Crystal record: MoCoNi2 (Pmmm)

This crystal was modelled from MnCoNi2 (Pmmm; itself made from NiFe by substitution) by replacing Mn by Mo.

How was it computed?
We optimised the atoms and lattice with plane-wave PBEsol in Quantum ESPRESSO, keeping the symmetry. For comparison we relaxed it with the machine-learned potential SevenNet-0.

Computing times, on virtual CPUs of a shared server
Method | k-points | One run
PBEsol (Quantum ESPRESSO) | 10×10×8 | 7.3 min on 16 CPUs
SevenNet-0 | n/a | under 1 s on 1 CPU
One run is the wall time to compute the 8-atom cell from scratch, at fixed geometry with those k-points, plus any analysis of its bands, orbitals and charges, which differs between methods.

The density of states is a broadened average over interpolated bands, and can be 20% or more from the value at the Fermi level itself. Bulk MoCoNi2 was computed with one antiparallel order, which can lower its symmetry. At its relaxed geometry under PBEsol, the parallel order ends about 30 meV per magnetic atom lower, so the moment, gap and stability given are not the ground state's.

Where are the atoms?
The crystal is orthorhombic (Pmmm). Its 8-atom cell in JSON:
{"lattice_angstrom": [[-2.5429, -3.6442, 0.0], [-2.5429, 3.6442, 0.0], [0.0, 0.0, -4.9565]], "species": ["Mo", "Mo", "Co", "Co", "Ni", "Ni", "Ni", "Ni"], "fractional": [[0.0, 0.0, 0.5], [0.5, 0.5, 0.5], [0.0, 0.0, 0.0], [0.5, 0.5, 0.0], [0.5, 0.0, 0.7594], [0.5, 0.0, 0.2406], [0.0, 0.5, 0.7594], [0.0, 0.5, 0.2406]]}

What does the calculation predict?
Property | Method and value
Formation energy (eV/atom) | PBEsol gives 0.053, SevenNet-0 gives −0.050
Volume per atom (Å³) | PBEsol gives 11.48, SevenNet-0 gives 11.96
Bulk modulus (GPa) | SevenNet-0 gives 231
Density of states within 0.4 eV of E_F (states/eV per atom) | PBEsol gives 1.29

It has no band gap in PBEsol, and the states at the Fermi level are mainly Co d and Ni d.

What is known of its stability?
At 0 K, SevenNet-0 finds no imaginary vibration in a supercell of 64 atoms. In PBEsol it is unstable against its elements.